Computed properties of TiSn2Si3O12 (P2)

TiSn2Si3O12 was built from TiSiO4 (P2; itself made from SiO2 by substitution) by replacing 66.7% of the Ti by Sn in an ordered pattern.

How was it computed?
The geometry is from PBEsol (420 eV cutoff) under symmetry constraints. Single-point runs followed with the hybrid HSEsol.

Computing times, on virtual CPUs of a shared Intel Xeon (Granite Rapids) server
Method | k-points | One run
PBEsol | 4×4×3 | 2.5 min on 1 CPU
r2SCAN+rVV10 | 4×4×3 | 2.5 min on 1 CPU
HSEsol | 2×2×2 | 2.8 min on 2 CPUs
One run is the wall time to compute the 18-atom cell from scratch, at fixed geometry with those k-points, plus any analysis of its bands, orbitals and charges, which differs between methods.

Where are the atoms?
The crystal is monoclinic (P2). Its primitive cell in extended XYZ format, in Å:
18
Lattice="0.0659 0 -5.7398 0 5.1083 0 9.2733 0 -0.1282" pbc="T T T"
O 5.641 0.709 -4.692
O 5.819 3.781 -1.01
O 7.615 0.65 -2.888
O 8.927 3.3 -1.42
O 6.714 2.964 -3.82
O 8.088 1.393 -5.451
O 0.412 3.3 -4.448
O 1.251 1.393 -0.417
O 2.626 2.964 -2.048
O 3.698 0.709 -1.176
O 1.724 0.65 -2.98
O 3.521 3.781 -4.858
Si 7.016 1.414 -4.209
Si 0 2.356 0
Si 2.324 1.414 -1.659
Sn 7.294 3.947 -2.252
Sn 2.045 3.947 -3.616
Ti 4.637 4.747 -0.064

What does the calculation predict?
Band gap (eV): PBEsol gives 3.39, HSEsol gives 5.14
Formation energy (eV/atom): PBEsol gives −2.367
Volume per atom (Å³): PBEsol gives 15.10

In PBEsol the gap is nearly direct; the valence edge is mainly O p. The force field rigid-ion Morse disagrees on the volume per atom, giving 16.28 Å³.

What is known of its stability?
At 0 K, the machine-learned potential SevenNet-0+D3(BJ) finds no imaginary vibration in a supercell of 72 atoms. Its PBEsol energy of mixing from TiSiO4 and SnSiO4 in the P2 structure is −4 meV/atom.